Relaxed structures: SrPd6Si4

One point defect at a time was put into SrPd6Si4: Pd vacancy (11-fold site); Si-on-Pd antisite (11-fold site); O interstitial. The perfect cell has 33 atoms. Its lattice was held, and the atoms relaxed.

SrPd6Si4 (P-6m2), relaxed in r2SCAN:
{"group": "P-6m2", "cell": {"a": 7.067, "c": 4.0}, "sites": [["Pd", "3j", 0.533, 0.0661, 0], ["Pd", "3k", 0.2009, 0.4018, 0.5], ["Si", "1c", "1/3", "2/3", 0], ["Si", "3k", 0.4045, 0.2023, 0.5], ["Sr", "1a", 0, 0, 0]]}

SrPd6Si4 (P-6m2), relaxed in PBEsol:
{"group": "P-6m2", "cell": {"a": 7.067, "c": 3.923}, "sites": [["Pd", "3j", 0.5338, 0.0675, 0], ["Pd", "3k", 0.2011, 0.4022, 0.5], ["Si", "1c", "1/3", "2/3", 0], ["Si", "3k", 0.3968, 0.1984, 0.5], ["Sr", "1a", 0, 0, 0]]}

A neutral Pd vacancy (11-fold site) in SrPd6Si4 (P-6m2), 33-atom cell, relaxed in r2SCAN:
32
Lattice="7.0666 0 3.9998 -3.5333 6.1199 3.9998 -3.5333 -6.1199 3.9998" pbc="T T T"
Sr -3.513 -6.098 3.994
Pd 1.327 -3.23 3.997
Si -3.421 -2.105 4
Si 3.503 -2.048 3.995
Sr -0.009 -0.029 4.006
Pd 3.529 0.406 4.013
Pd -2.121 2.86 3.987
Pd 2.119 2.87 4.028
Si -1.359 -4.844 6.018
Si 1.363 -4.849 5.999
Pd -3.511 -3.655 6.006
Pd 3.551 -3.656 5.998
Si 0.005 -2.517 6.023
Pd 4.943 -1.251 5.994
Pd -4.919 -1.23 5.996
Pd -2.125 -1.247 6.001
Pd 2.139 -1.245 6.003
Si -2.186 1.244 6
Si 2.14 1.229 6.003
Si 4.946 1.224 6
Si -4.885 1.254 5.976
Pd -0.018 2.459 5.994
Si -3.551 3.599 5.981
Si 3.539 3.653 5.997
Pd -1.407 4.892 6
Pd 1.395 4.906 6.005
Pd 1.45 -3.256 8.015
Si -3.541 -2.009 8.004
Sr -0.019 0.011 8
Pd 3.545 0.373 7.984
Pd -3.606 0.466 8.002
Pd 2.107 2.85 7.971

A neutral Pd vacancy (11-fold site) in SrPd6Si4 (P-6m2), 33-atom cell, relaxed in PBEsol:
32
Lattice="7.0672 0 3.9226 -3.5336 6.1203 3.9226 -3.5336 -6.1203 3.9226" pbc="T T T"
Pd 1.312 -3.234 3.919
Si -3.411 -2.111 3.923
Si 3.503 -2.052 3.92
Sr -0.003 -0.024 3.928
Pd 3.53 0.412 3.942
Pd -2.126 2.858 3.903
Pd 2.13 2.865 3.945
Si -1.397 -4.864 5.897
Si 1.398 -4.87 5.888
Pd -3.51 -3.654 5.896
Pd 3.548 -3.656 5.88
Si -0.001 -2.477 5.9
Pd 2.138 -1.251 5.894
Pd 4.943 -1.254 5.872
Pd -4.915 -1.226 5.874
Pd -2.127 -1.244 5.887
Si -4.923 1.239 5.867
Si -2.151 1.224 5.88
Si 2.099 1.205 5.888
Si 4.99 1.199 5.884
Pd -0.018 2.46 5.877
Si -3.553 3.642 5.871
Si 3.539 3.7 5.88
Pd -1.407 4.893 5.884
Pd 1.394 4.906 5.891
Si -3.538 -2.007 7.848
Sr -7.048 0.014 7.84
Sr -0.022 0.013 7.845
Pd 3.548 0.38 7.822
Pd -3.61 0.481 7.849
Pd 2.118 2.843 7.822
Pd 1.445 -3.263 7.868

A neutral Si-on-Pd antisite (11-fold site) in SrPd6Si4 (P-6m2), 33-atom cell, relaxed in r2SCAN:
33
Lattice="7.0666 0 3.9998 -3.5333 6.1199 3.9998 -3.5333 -6.1199 3.9998" pbc="T T T"
Sr -3.506 -6.082 3.986
Si -1.301 -3.329 4
Pd 1.369 -3.242 3.989
Si -3.476 -2.073 4
Si 3.523 -2.033 3.991
Sr -0.02 -0.042 4.013
Pd -3.51 0.386 3.995
Pd 3.529 0.421 3.976
Pd -2.133 2.853 4.023
Si -0.011 4.086 4.009
Pd 4.915 -1.204 5.947
Si -1.437 -4.892 6.046
Si 1.416 -4.884 5.998
Pd 3.532 -3.651 5.96
Si 0.025 -2.46 6.048
Pd -4.935 -1.244 5.988
Pd -2.139 -1.234 6.039
Pd 2.143 -1.224 6.011
Si -4.924 1.208 5.951
Si -2.129 1.216 6.001
Si 2.139 1.242 5.993
Si 4.918 1.241 6
Pd -0.005 2.462 5.993
Si 3.528 3.646 6.007
Si -3.548 3.69 5.953
Pd -1.416 4.898 6
Pd 1.398 4.893 6.006
Pd -3.566 -3.655 6.052
Pd -1.414 -3.257 7.996
Pd 1.444 -3.273 8.004
Sr -0.015 0.008 8
Pd -3.574 0.435 8.01
Pd 2.113 2.853 8.003

A neutral Si-on-Pd antisite (11-fold site) in SrPd6Si4 (P-6m2), 33-atom cell, relaxed in PBEsol:
33
Lattice="7.0672 0 3.9226 -3.5336 6.1203 3.9226 -3.5336 -6.1203 3.9226" pbc="T T T"
Sr -3.504 -6.084 3.91
Si -1.308 -3.325 3.923
Pd 1.353 -3.248 3.914
Si -3.51 -2.054 3.923
Si 3.52 -2.042 3.916
Sr -0.017 -0.043 3.936
Pd -3.51 0.4 3.907
Pd 3.533 0.423 3.911
Pd -2.133 2.849 3.934
Pd 4.921 -1.22 5.845
Si -4.959 1.186 5.822
Si -3.539 3.727 5.824
Si -1.464 -4.919 5.943
Si 1.442 -4.9 5.884
Pd -3.55 -3.652 5.923
Pd 3.539 -3.649 5.862
Si 0.027 -2.419 5.946
Pd -4.932 -1.243 5.873
Pd -2.138 -1.241 5.906
Pd 2.144 -1.228 5.895
Si -2.102 1.201 5.883
Si 2.097 1.215 5.877
Si 4.97 1.211 5.884
Pd -0.006 2.463 5.874
Si 3.53 3.697 5.89
Pd -1.41 4.894 5.884
Pd 1.397 4.894 5.894
Sr -0.026 0.015 7.845
Pd 2.122 2.846 7.84
Pd -1.404 -3.261 7.85
Pd 1.433 -3.281 7.861
Si -3.539 -2.027 7.852
Pd -3.578 0.452 7.854

A neutral O interstitial in SrPd6Si4 (P-6m2), 33-atom cell, relaxed in r2SCAN:
34
Lattice="7.0666 0 3.9998 -3.5333 6.1199 3.9998 -3.5333 -6.1199 3.9998" pbc="T T T"
Pd -1.468 -3.329 3.972
Sr 0.012 -0.064 3.984
Pd 3.509 0.347 3.99
Pd -2.151 2.828 4.037
Pd 2.12 2.783 4
Si -0.006 4.011 4
Si -1.416 -4.943 5.982
Si 1.351 -4.946 5.978
Pd -3.586 -3.753 6.026
Pd 3.457 -3.698 5.972
Si -0.005 -2.674 5.991
Pd -2.169 -1.457 5.99
Pd -4.969 -1.299 6.017
Pd 2.07 -1.267 6
Pd 4.868 -1.253 6.027
O -0.979 0.493 6
Si -5.042 1.178 6.013
Si 2.25 1.233 6.008
Si 4.896 1.195 6.021
Si -2.403 1.315 6
Pd 0.114 2.499 6.01
Si 3.51 3.589 6.017
Si -3.604 3.669 5.986
Pd -1.422 4.844 5.982
Pd 1.394 4.874 5.974
Pd 1.391 -3.321 8.009
Si 3.489 -2.104 8.006
Sr -0.001 -0.087 8.016
Pd -3.587 0.34 7.962
Pd 3.477 0.351 8.049
Pd -2.161 2.824 7.95
Pd 2.086 2.827 8.027
Si -0.029 4.042 7.993
Sr 3.474 6.082 8

A neutral O interstitial in SrPd6Si4 (P-6m2), 33-atom cell, relaxed in PBEsol:
34
Lattice="7.0672 0 3.9226 -3.5336 6.1203 3.9226 -3.5336 -6.1203 3.9226" pbc="T T T"
Pd -1.457 -3.322 3.905
Sr 0.018 -0.07 3.883
Pd 3.507 0.358 3.91
Pd -2.157 2.817 3.945
Pd 2.121 2.783 3.923
Si -0.011 4.014 3.923
Si -1.451 -4.958 5.861
Si 1.388 -4.96 5.871
Pd -3.582 -3.743 5.905
Pd 3.463 -3.697 5.866
Si -0.007 -2.615 5.878
Pd -2.176 -1.422 5.88
Pd -4.968 -1.296 5.905
Pd 2.072 -1.269 5.884
Pd 4.87 -1.259 5.902
O -0.939 0.47 5.884
Si -5.065 1.162 5.905
Si 2.199 1.205 5.89
Si 4.927 1.17 5.897
Si -2.375 1.299 5.884
Pd 0.081 2.487 5.888
Si 3.505 3.627 5.907
Si -3.602 3.697 5.863
Pd -1.424 4.842 5.863
Pd 1.388 4.865 5.863
Pd -3.581 0.351 7.822
Pd -2.163 2.82 7.807
Si -0.031 4.043 7.84
Sr 3.479 6.08 7.845
Pd 1.381 -3.325 7.858
Si 3.488 -2.103 7.85
Sr 0.007 -0.089 7.885
Pd 3.481 0.355 7.883
Pd 2.086 2.815 7.863
